Relaxed structures: TiMoAlC

One point defect at a time was put into TiMoAlC: Ti vacancy; Al-on-Mo antisite. The perfect cell has 32 atoms. Its lattice was held, and the atoms relaxed.

TiMoAlC (P-6m2), relaxed in LDA (Quantum ESPRESSO):
{"group": "P-6m2", "cell": {"a": 2.989, "c": 13.369}, "sites": [["Al", "1d", "1/3", "2/3", 0.5], ["Al", "1e", "2/3", "1/3", 0], ["C", "2g", 0, 0, 0.2499], ["Mo", "2h", "1/3", "2/3", 0.161], ["Ti", "2i", "2/3", "1/3", 0.3342]]}

A neutral Ti vacancy in TiMoAlC (P-6m2), 32-atom cell, relaxed in LDA (Quantum ESPRESSO):
{"group": "P3m1", "cell": {"a": 5.977, "c": 13.369}, "sites": [["Al", "1a", 0, 0, 0.9998], ["Al", "1b", "1/3", "2/3", 0.4996], ["Al", "3d", 0.3304, 0.1652, 0.4992], ["Al", "3d", 0.5018, 0.0036, 0.0006], ["C", "1c", "2/3", "1/3", 0.2496], ["C", "1c", "2/3", "1/3", 0.7514], ["C", "3d", 0.1656, 0.3313, 0.2508], ["C", "3d", 0.1669, 0.3338, 0.7509], ["Mo", "1b", "1/3", "2/3", 0.1535], ["Mo", "1b", "1/3", "2/3", 0.8398], ["Mo", "3d", 0.3285, 0.1642, 0.1624], ["Mo", "3d", 0.3335, 0.1668, 0.8396], ["Ti", "1a", 0, 0, 0.6675], ["Ti", "3d", 0.005, 0.5025, 0.3312], ["Ti", "3d", 0.5003, 0.0005, 0.6668]]}

A neutral Al-on-Mo antisite in TiMoAlC (P-6m2), 32-atom cell, relaxed in LDA (Quantum ESPRESSO):
{"group": "P3m1", "cell": {"a": 5.977, "c": 13.369}, "sites": [["Al", "1a", 0, 0, 0.4995], ["Al", "1a", 0, 0, 0.8328], ["Al", "1c", "2/3", "1/3", 0.9998], ["Al", "3d", 0.1662, 0.3323, 0.002], ["Al", "3d", 0.5001, 0.0002, 0.5], ["C", "1b", "1/3", "2/3", 0.25], ["C", "1b", "1/3", "2/3", 0.7514], ["C", "3d", 0.3331, 0.1666, 0.2503], ["C", "3d", 0.3346, 0.1673, 0.7495], ["Mo", "1a", 0, 0, 0.1606], ["Mo", "3d", 0.5005, 0.001, 0.1619], ["Mo", "3d", 0.5024, 0.0048, 0.838], ["Ti", "1c", "2/3", "1/3", 0.3355], ["Ti", "1c", "2/3", "1/3", 0.6649], ["Ti", "3d", 0.1661, 0.3321, 0.6659], ["Ti", "3d", 0.1667, 0.3335, 0.3341]]}
